Relaxed structures: LiAl3

Films of LiAl3 with (111) faces were cut to different thicknesses. Each has the bulk's composition, and bare surfaces. The in-plane lattice was held at the bulk's, and all atoms relaxed.

LiAl3 (Pm-3m), relaxed in PBE:
{"group": "Pm-3m", "cell": {"a": 4.025}, "sites": [["Al", "3c", 0, 0.5, 0.5], ["Li", "1a", 0, 0, 0]]}

The (111) surface of LiAl3 (Pm-3m), 7.0 Å film, relaxed in PBE:
12
Lattice="5.6921 0 0 -2.8461 4.9295 0 0 0 17.6476" pbc="T T F"
Li 2.846 1.643 6.283
Al 0 1.65 6.469
Al -1.417 4.105 6.469
Al 1.417 4.105 6.469
Al 1.423 0.822 8.824
Al 4.269 0.822 8.824
Li 0 3.286 8.824
Al 2.846 3.286 8.824
Al -1.417 2.468 11.179
Al 1.417 2.468 11.179
Al 0 4.923 11.179
Li 0 0 11.365

The (111) surface of LiAl3 (Pm-3m), 11.6 Å film, relaxed in PBE:
20
Lattice="5.6921 0 0 -2.8461 4.9295 0 0 0 22.2952" pbc="T T F"
Li 2.846 1.643 6.251
Al 0 1.656 6.475
Al -1.412 4.101 6.475
Al 1.412 4.101 6.475
Al 1.427 0.824 8.78
Al 4.265 0.824 8.78
Al 2.846 3.281 8.78
Li 0 3.286 8.864
Li 0 0 11.148
Al 2.846 0 11.148
Al -1.423 2.465 11.148
Al 1.423 2.465 11.148
Li 2.846 1.643 13.431
Al 0 1.648 13.516
Al -1.419 4.105 13.516
Al 1.419 4.105 13.516
Al 1.434 0.828 15.82
Al 4.258 0.828 15.82
Al 2.846 3.273 15.82
Li 0 3.286 16.044

The (111) surface of LiAl3 (Pm-3m), 16.3 Å film, relaxed in PBE:
28
Lattice="5.6921 0 0 -2.8461 4.9295 0 0 0 26.9429" pbc="T T F"
Li 2.846 1.643 6.357
Al 0 1.657 6.554
Al -1.411 4.101 6.554
Al 1.411 4.101 6.554
Al 1.423 0.822 8.837
Al 4.269 0.822 8.837
Al 2.846 3.286 8.837
Li 0 3.286 8.936
Li 0 0 11.175
Al 2.846 0.009 11.183
Al 1.431 2.46 11.183
Al 4.261 2.46 11.183
Al 0 1.643 13.471
Li 2.846 1.643 13.471
Al -1.423 4.108 13.471
Al 1.423 4.108 13.471
Al 1.431 0.826 15.76
Al 4.261 0.826 15.76
Li 0 3.286 15.768
Al 2.846 3.277 15.76
Li 0 0 18.007
Al 2.846 0 18.105
Al -1.423 2.465 18.105
Al 1.423 2.465 18.105
Al 0 1.629 20.389
Al -1.435 4.115 20.389
Al 1.435 4.115 20.389
Li 2.846 1.643 20.586

The (111) surface of LiAl3 (Pm-3m), 20.9 Å film, relaxed in PBE:
36
Lattice="5.6921 0 0 -2.8461 4.9295 0 0 0 31.5905" pbc="T T F"
Li 2.846 1.643 6.295
Al 0 1.65 6.487
Al -1.417 4.104 6.487
Al 1.417 4.104 6.487
Al 1.423 0.822 8.778
Al 4.269 0.822 8.778
Al 2.846 3.286 8.778
Li 0 3.286 8.868
Li 0 0 11.131
Al 2.846 0.002 11.142
Al 1.425 2.464 11.142
Al 4.267 2.464 11.142
Al 0 1.641 13.455
Li 2.846 1.643 13.487
Al -1.425 4.109 13.455
Al 1.425 4.109 13.455
Al 1.423 0.822 15.795
Al 4.269 0.822 15.795
Li 0 3.286 15.795
Al 2.846 3.286 15.795
Li 0 0 18.104
Al 2.846 0.003 18.135
Al 1.425 2.463 18.135
Al 4.267 2.463 18.135
Al 0 1.641 20.449
Al -1.425 4.109 20.449
Al 1.425 4.109 20.449
Li 2.846 1.643 20.459
Li 0 3.286 22.722
Al 1.423 0.821 22.813
Al 4.269 0.821 22.813
Al 2.846 3.287 22.813
Al -1.417 2.468 25.103
Al 1.417 2.468 25.103
Al 0 4.922 25.103
Li 0 0 25.296
